Relaxed structures: GeSi5C5Sn

In GeSi5C5Sn, one Si atom in 15 (next to 3 C) was replaced by In or Sb. All runs used one cell of 36 atoms, in which the atoms and the lattice relaxed.

In substituting for Si (next to 3 C) in GeSi5C5Sn (Cm), 1 in 15, relaxed in PBEsol (GPAW):
36
Lattice="0.9338 -4.9707 5.4376 0.9214 4.9974 5.4646 -7.6613 0.0239 5.4937" pbc="T T T"
C -1.936 0.026 2.925
Si 0.017 0.014 3.139
C 0.211 -3.296 5.274
C -3.041 -1.761 5.289
Ge -5.892 -0.003 5.429
Ge -0.14 0.086 5.357
C 0.047 3.151 5.437
C -2.828 1.83 5.457
Si -1.106 1.913 6.228
In -1.132 -1.942 6.261
Sn -3.629 0.035 6.253
C -3.886 3.281 8.143
C -3.863 -3.196 8.158
C -6.713 -1.699 8.167
C -6.732 1.771 8.16
C -1 1.753 8.17
C -0.976 -1.65 8.423
C -3.864 0.028 8.416
Si -1.915 0.048 8.719
Si -1.923 -3.245 8.945
Si -4.801 -1.654 8.91
Si 0.922 -1.666 8.925
Si -4.821 1.722 8.916
Si 0.953 1.685 8.858
Si -1.986 3.339 8.88
C -4.734 -1.796 10.849
Ge -2.131 0.085 10.947
C -4.806 1.837 10.877
Si -5.838 -3.061 11.65
Si -3.023 -1.857 11.646
Sn 0.18 0.02 11.644
Sn -5.554 -0.002 11.681
Si -3.096 1.974 11.654
Si -5.902 3.107 11.693
C -5.788 0.023 13.835
Si -3.845 0.048 14.085

Sb substituting for Si (next to 3 C) in GeSi5C5Sn (Cm), 1 in 15, relaxed in PBEsol (GPAW):
36
Lattice="0.9664 -5.0193 5.4263 0.9359 5.0325 5.4437 -7.6057 0.0328 5.4346" pbc="T T T"
C -1.936 0.016 2.917
Si 0.022 -0.008 3.094
C 0.186 -3.307 5.299
C -2.947 -1.771 5.303
Ge -0.032 0.18 5.32
Ge -5.859 -0.01 5.384
C -2.799 1.856 5.402
C 0.064 3.172 5.403
Sb -1.032 -1.862 6.148
Sn -3.614 0.06 6.218
Si -1.093 1.942 6.198
C -3.801 -3.23 8.118
C -6.653 -1.731 8.117
C -6.672 1.786 8.108
C -0.973 1.773 8.138
C -3.837 3.297 8.11
C -0.949 -1.695 8.303
C -3.836 0.028 8.374
Si -1.903 0.062 8.655
Si 0.968 1.677 8.818
Si -1.952 3.368 8.822
Si -1.9 -3.316 8.894
Si -4.745 -1.673 8.861
Si 0.987 -1.691 8.895
Si -4.764 1.727 8.869
C -4.664 -1.823 10.795
C -4.714 1.853 10.819
Ge -2.041 0.059 10.888
Si -5.741 -3.11 11.586
Si -2.95 -1.878 11.592
Sn -5.409 -0.007 11.631
Sn 0.255 -0.025 11.614
Si -3.01 1.951 11.61
Si -5.82 3.123 11.616
C -5.726 0.021 13.775
Si -3.769 0.037 14.018
